Relaxed structures: Ta2NbRu

Biaxial strain was applied to Ta2NbRu in the (100) plane. Positive strain is tensile. Indices refer to the conventional cell of the ordered crystal (P4/mmm). On the cubic axes of the simpler crystal in which Nb and Ru aren't told apart, (100) is of the type {110}. The atoms and the rest of the lattice relaxed, so that the only stress is the imposed one.

Ta2NbRu (P4/mmm), relaxed in r2SCAN (our DFT code):
{"group": "P4/mmm", "cell": {"a": 4.555, "c": 3.209}, "sites": [["Nb", "1a", 0, 0, 0], ["Ru", "1c", 0.5, 0.5, 0], ["Ta", "2e", 0, 0.5, 0.5]]}

Ta2NbRu (P4/mmm), relaxed in PBEsol (our DFT code):
{"group": "P4/mmm", "cell": {"a": 4.524, "c": 3.191}, "sites": [["Nb", "1a", 0, 0, 0], ["Ru", "1c", 0.5, 0.5, 0], ["Ta", "2e", 0, 0.5, 0.5]]}

Ta2NbRu (P4/mmm), relaxed in LDA (VASP):
{"group": "P4/mmm", "cell": {"a": 4.496, "c": 3.174}, "sites": [["Nb", "1a", 0, 0, 0], ["Ru", "1c", 0.5, 0.5, 0], ["Ta", "2e", 0, 0.5, 0.5]]}

Ta2NbRu (P4/mmm), relaxed in OFR2 (VASP):
{"group": "P4/mmm", "cell": {"a": 4.534, "c": 3.197}, "sites": [["Nb", "1a", 0, 0, 0], ["Ru", "1c", 0.5, 0.5, 0], ["Ta", "2e", 0, 0.5, 0.5]]}

Ta2NbRu (P4/mmm), relaxed in SCAN (VASP):
{"group": "P4/mmm", "cell": {"a": 4.533, "c": 3.196}, "sites": [["Nb", "1a", 0, 0, 0], ["Ru", "1c", 0.5, 0.5, 0], ["Ta", "2e", 0, 0.5, 0.5]]}

Ta2NbRu (P4/mmm), relaxed in HSE06 (our DFT code):
{"group": "P4/mmm", "cell": {"a": 4.546, "c": 3.196}, "sites": [["Nb", "1a", 0, 0, 0], ["Ru", "1c", 0.5, 0.5, 0], ["Ta", "2e", 0, 0.5, 0.5]]}

Ta2NbRu (P4/mmm), relaxed in HSEsol+SOC (our DFT code):
{"group": "P4/mmm", "cell": {"a": 4.515, "c": 3.176}, "sites": [["Nb", "1a", 0, 0, 0], ["Ru", "1c", 0.5, 0.5, 0], ["Ta", "2e", 0, 0.5, 0.5]]}

Ta2NbRu (P4/mmm), relaxed in rev-vdW-DF2 (CP2K):
{"group": "P4/mmm", "cell": {"a": 4.548, "c": 3.208}, "sites": [["Nb", "1a", 0, 0, 0], ["Ru", "1c", 0.5, 0.5, 0], ["Ta", "2e", 0, 0.5, 0.5]]}

Ta2NbRu (P4/mmm), -0.75% biaxial strain in the (100) plane, relaxed in r2SCAN (our DFT code):
{"group": "Pmmm", "cell": {"a": 3.185, "b": 4.521, "c": 4.591}, "sites": [["Nb", "1a", 0, 0, 0], ["Ru", "1g", 0, 0.5, 0.5], ["Ta", "1d", 0.5, 0, 0.5], ["Ta", "1f", 0.5, 0.5, 0]]}

Ta2NbRu (P4/mmm), -0.75% biaxial strain in the (100) plane, relaxed in PBEsol (our DFT code):
{"group": "Pmmm", "cell": {"a": 3.167, "b": 4.49, "c": 4.559}, "sites": [["Nb", "1a", 0, 0, 0], ["Ru", "1g", 0, 0.5, 0.5], ["Ta", "1d", 0.5, 0, 0.5], ["Ta", "1f", 0.5, 0.5, 0]]}

Ta2NbRu (P4/mmm), -0.75% biaxial strain in the (100) plane, relaxed in LDA (VASP):
{"group": "Pmmm", "cell": {"a": 3.15, "b": 4.462, "c": 4.532}, "sites": [["Nb", "1a", 0, 0, 0], ["Ru", "1g", 0, 0.5, 0.5], ["Ta", "1d", 0.5, 0, 0.5], ["Ta", "1f", 0.5, 0.5, 0]]}

Ta2NbRu (P4/mmm), -0.75% biaxial strain in the (100) plane, relaxed in OFR2 (VASP):
{"group": "Pmmm", "cell": {"a": 3.173, "b": 4.5, "c": 4.57}, "sites": [["Nb", "1a", 0, 0, 0], ["Ru", "1g", 0, 0.5, 0.5], ["Ta", "1d", 0.5, 0, 0.5], ["Ta", "1f", 0.5, 0.5, 0]]}

Ta2NbRu (P4/mmm), -0.75% biaxial strain in the (100) plane, relaxed in SCAN (VASP):
{"group": "Pmmm", "cell": {"a": 3.172, "b": 4.499, "c": 4.57}, "sites": [["Nb", "1a", 0, 0, 0], ["Ru", "1g", 0, 0.5, 0.5], ["Ta", "1d", 0.5, 0, 0.5], ["Ta", "1f", 0.5, 0.5, 0]]}

Ta2NbRu (P4/mmm), -0.75% biaxial strain in the (100) plane, relaxed in HSE06 (our DFT code):
{"group": "Pmmm", "cell": {"a": 3.172, "b": 4.512, "c": 4.579}, "sites": [["Nb", "1a", 0, 0, 0], ["Ru", "1g", 0, 0.5, 0.5], ["Ta", "1d", 0.5, 0, 0.5], ["Ta", "1f", 0.5, 0.5, 0]]}

Ta2NbRu (P4/mmm), -1.5% biaxial strain in the (100) plane, relaxed in r2SCAN (our DFT code):
{"group": "Pmmm", "cell": {"a": 3.161, "b": 4.487, "c": 4.627}, "sites": [["Nb", "1a", 0, 0, 0], ["Ru", "1g", 0, 0.5, 0.5], ["Ta", "1d", 0.5, 0, 0.5], ["Ta", "1f", 0.5, 0.5, 0]]}

Ta2NbRu (P4/mmm), -1.5% biaxial strain in the (100) plane, relaxed in PBEsol (our DFT code):
{"group": "Pmmm", "cell": {"a": 3.143, "b": 4.456, "c": 4.595}, "sites": [["Nb", "1a", 0, 0, 0], ["Ru", "1g", 0, 0.5, 0.5], ["Ta", "1d", 0.5, 0, 0.5], ["Ta", "1f", 0.5, 0.5, 0]]}

Ta2NbRu (P4/mmm), -1.5% biaxial strain in the (100) plane, relaxed in LDA (VASP):
{"group": "Pmmm", "cell": {"a": 3.126, "b": 4.429, "c": 4.568}, "sites": [["Nb", "1a", 0, 0, 0], ["Ru", "1g", 0, 0.5, 0.5], ["Ta", "1d", 0.5, 0, 0.5], ["Ta", "1f", 0.5, 0.5, 0]]}

Ta2NbRu (P4/mmm), -1.5% biaxial strain in the (100) plane, relaxed in OFR2 (VASP):
{"group": "Pmmm", "cell": {"a": 3.149, "b": 4.466, "c": 4.606}, "sites": [["Nb", "1a", 0, 0, 0], ["Ru", "1g", 0, 0.5, 0.5], ["Ta", "1d", 0.5, 0, 0.5], ["Ta", "1f", 0.5, 0.5, 0]]}

Ta2NbRu (P4/mmm), -1.5% biaxial strain in the (100) plane, relaxed in SCAN (VASP):
{"group": "Pmmm", "cell": {"a": 3.148, "b": 4.465, "c": 4.608}, "sites": [["Nb", "1a", 0, 0, 0], ["Ru", "1g", 0, 0.5, 0.5], ["Ta", "1d", 0.5, 0, 0.5], ["Ta", "1f", 0.5, 0.5, 0]]}

Ta2NbRu (P4/mmm), -1.5% biaxial strain in the (100) plane, relaxed in HSE06 (our DFT code):
{"group": "Pmmm", "cell": {"a": 3.148, "b": 4.478, "c": 4.615}, "sites": [["Nb", "1a", 0, 0, 0], ["Ru", "1g", 0, 0.5, 0.5], ["Ta", "1d", 0.5, 0, 0.5], ["Ta", "1f", 0.5, 0.5, 0]]}

Ta2NbRu (P4/mmm), -2.25% biaxial strain in the (100) plane, relaxed in r2SCAN (our DFT code):
{"group": "Pmmm", "cell": {"a": 3.137, "b": 4.453, "c": 4.664}, "sites": [["Nb", "1a", 0, 0, 0], ["Ru", "1g", 0, 0.5, 0.5], ["Ta", "1d", 0.5, 0, 0.5], ["Ta", "1f", 0.5, 0.5, 0]]}

Ta2NbRu (P4/mmm), -2.25% biaxial strain in the (100) plane, relaxed in PBEsol (our DFT code):
{"group": "Pmmm", "cell": {"a": 3.119, "b": 4.422, "c": 4.63}, "sites": [["Nb", "1a", 0, 0, 0], ["Ru", "1g", 0, 0.5, 0.5], ["Ta", "1d", 0.5, 0, 0.5], ["Ta", "1f", 0.5, 0.5, 0]]}

Ta2NbRu (P4/mmm), -2.25% biaxial strain in the (100) plane, relaxed in LDA (VASP):
{"group": "Pmmm", "cell": {"a": 3.102, "b": 4.395, "c": 4.605}, "sites": [["Nb", "1a", 0, 0, 0], ["Ru", "1g", 0, 0.5, 0.5], ["Ta", "1d", 0.5, 0, 0.5], ["Ta", "1f", 0.5, 0.5, 0]]}

Ta2NbRu (P4/mmm), -2.25% biaxial strain in the (100) plane, relaxed in OFR2 (VASP):
{"group": "Pmmm", "cell": {"a": 3.125, "b": 4.432, "c": 4.642}, "sites": [["Nb", "1a", 0, 0, 0], ["Ru", "1g", 0, 0.5, 0.5], ["Ta", "1d", 0.5, 0, 0.5], ["Ta", "1f", 0.5, 0.5, 0]]}

Ta2NbRu (P4/mmm), -2.25% biaxial strain in the (100) plane, relaxed in SCAN (VASP):
{"group": "Pmmm", "cell": {"a": 3.124, "b": 4.431, "c": 4.646}, "sites": [["Nb", "1a", 0, 0, 0], ["Ru", "1g", 0, 0.5, 0.5], ["Ta", "1d", 0.5, 0, 0.5], ["Ta", "1f", 0.5, 0.5, 0]]}

Ta2NbRu (P4/mmm), -2.25% biaxial strain in the (100) plane, relaxed in HSE06 (our DFT code):
{"group": "Pmmm", "cell": {"a": 3.124, "b": 4.444, "c": 4.661}, "sites": [["Nb", "1a", 0, 0, 0], ["Ru", "1g", 0, 0.5, 0.5], ["Ta", "1d", 0.5, 0, 0.5], ["Ta", "1f", 0.5, 0.5, 0]]}

Ta2NbRu (P4/mmm), -2.25% biaxial strain in the (100) plane, relaxed in HSEsol+SOC (our DFT code):
{"group": "Pmmm", "cell": {"a": 3.105, "b": 4.413, "c": 4.626}, "sites": [["Nb", "1a", 0, 0, 0], ["Ru", "1g", 0, 0.5, 0.5], ["Ta", "1d", 0.5, 0, 0.5], ["Ta", "1f", 0.5, 0.5, 0]]}

Ta2NbRu (P4/mmm), -2.25% biaxial strain in the (100) plane, relaxed in rev-vdW-DF2 (CP2K):
{"group": "Pmmm", "cell": {"a": 3.136, "b": 4.446, "c": 4.655}, "sites": [["Nb", "1a", 0, 0, 0], ["Ru", "1g", 0, 0.5, 0.5], ["Ta", "1d", 0.5, 0, 0.5], ["Ta", "1f", 0.5, 0.5, 0]]}

Ta2NbRu (P4/mmm), -2.25% biaxial strain in the (100) plane, other dimensions held, relaxed in r2SCAN (our DFT code):
{"group": "Pmmm", "cell": {"a": 3.137, "b": 4.453, "c": 4.555}, "sites": [["Nb", "1a", 0, 0, 0], ["Ru", "1g", 0, 0.5, 0.5], ["Ta", "1d", 0.5, 0, 0.5], ["Ta", "1f", 0.5, 0.5, 0]]}

Ta2NbRu (P4/mmm), -2.25% biaxial strain in the (100) plane, other dimensions held, relaxed in PBEsol (our DFT code):
{"group": "Pmmm", "cell": {"a": 3.119, "b": 4.422, "c": 4.524}, "sites": [["Nb", "1a", 0, 0, 0], ["Ru", "1g", 0, 0.5, 0.5], ["Ta", "1d", 0.5, 0, 0.5], ["Ta", "1f", 0.5, 0.5, 0]]}

Ta2NbRu (P4/mmm), -2.25% biaxial strain in the (100) plane, other dimensions held, relaxed in LDA (VASP):
{"group": "Pmmm", "cell": {"a": 3.102, "b": 4.395, "c": 4.496}, "sites": [["Nb", "1a", 0, 0, 0], ["Ru", "1g", 0, 0.5, 0.5], ["Ta", "1d", 0.5, 0, 0.5], ["Ta", "1f", 0.5, 0.5, 0]]}

Ta2NbRu (P4/mmm), -2.25% biaxial strain in the (100) plane, other dimensions held, relaxed in OFR2 (VASP):
{"group": "Pmmm", "cell": {"a": 3.125, "b": 4.432, "c": 4.534}, "sites": [["Nb", "1a", 0, 0, 0], ["Ru", "1g", 0, 0.5, 0.5], ["Ta", "1d", 0.5, 0, 0.5], ["Ta", "1f", 0.5, 0.5, 0]]}

Ta2NbRu (P4/mmm), -2.25% biaxial strain in the (100) plane, other dimensions held, relaxed in SCAN (VASP):
{"group": "Pmmm", "cell": {"a": 3.124, "b": 4.431, "c": 4.533}, "sites": [["Nb", "1a", 0, 0, 0], ["Ru", "1g", 0, 0.5, 0.5], ["Ta", "1d", 0.5, 0, 0.5], ["Ta", "1f", 0.5, 0.5, 0]]}

Ta2NbRu (P4/mmm), -2.25% biaxial strain in the (100) plane, other dimensions held, relaxed in HSE06 (our DFT code):
{"group": "Pmmm", "cell": {"a": 3.124, "b": 4.444, "c": 4.547}, "sites": [["Nb", "1a", 0, 0, 0], ["Ru", "1g", 0, 0.5, 0.5], ["Ta", "1d", 0.5, 0, 0.5], ["Ta", "1f", 0.5, 0.5, 0]]}
